Crystal record: Pt4RhCu5 (C2/m)

This crystal was built from Pt4NiCu5 (C2/m) by replacing Ni by Rh.

The geometry is from r2SCAN (VASP, 500 eV cutoff) under symmetry constraints. Single-point runs followed with LDA (GPAW). Values from the machine-learned potential SevenNet-l3i5 and BEEF-vdW (VASP) follow a separate relaxation.

Computing times, on virtual CPUs of a shared AMD EPYC server
Method | k-points | One run
r2SCAN (VASP) | 8×8×6 | not given
LDA (GPAW) | 8×8×6 | 4.8 min on 8 CPUs
BEEF-vdW (VASP) | 8×8×6 | not given
SevenNet-l3i5 | n/a | under 1 s on 1 CPU
PBEsol+DMFT (w2dynamics) | 10×6×10 | not given
One run is the wall time to compute the 10-atom cell from scratch, at fixed geometry with those k-points, plus any analysis of its bands, orbitals and charges, which differs between methods. DMFT's k-points and times are for primitive cells, which can have fewer atoms, and one run covers its bands and all the iterations of its loop.

BEEF-vdW is a GGA with nonlocal correlation for dispersion forces, fitted with surface chemistry in mind. The density of states is a broadened average over interpolated bands, and can be 20% or more from the value at the Fermi level itself.

The crystal is monoclinic (C2/m). Its primitive cell in POSCAR format:
Pt4RhCu5
1.0
6.7874 -1.9051 0.1307
6.7874 1.9051 0.1307
-1.1665 0 5.1635
Rh Cu Pt
1 5 4
Direct
0 0 0
0 0 0.5
0.199 0.199 0.6042
0.801 0.801 0.3958
0.4011 0.4011 0.2011
0.5989 0.5989 0.7989
0.2005 0.2005 0.1037
0.7995 0.7995 0.8963
0.4013 0.4013 0.6865
0.5987 0.5987 0.3135

At 0 K, SevenNet-l3i5 finds no imaginary vibration in a supercell of 80 atoms.

Method | Formation energy (eV/atom) | Volume per atom (Å³) | Bulk modulus (GPa) | Density of states at E_F (states/eV per atom)
r2SCAN | −0.112 | 13.41 | n/a | 0.80
SevenNet-l3i5 | −0.114 | 13.67 | 178 | n/a
LDA | n/a | n/a | n/a | 0.88
BEEF-vdW | −0.090 | 14.08 | n/a | 0.88

It has no band gap in r2SCAN, and the states at the Fermi level are mainly Pt d, Rh d and Cu d. Dynamical mean-field theory (PBEsol+DMFT in w2dynamics; U = 4.5 eV and J = 0.67 eV on Rh d) describes the paramagnet at 600 K. Such results depend on U and J. The paramagnet is a Fermi liquid. It has a mass enhancement of 1.1 and no large unscreened d moment.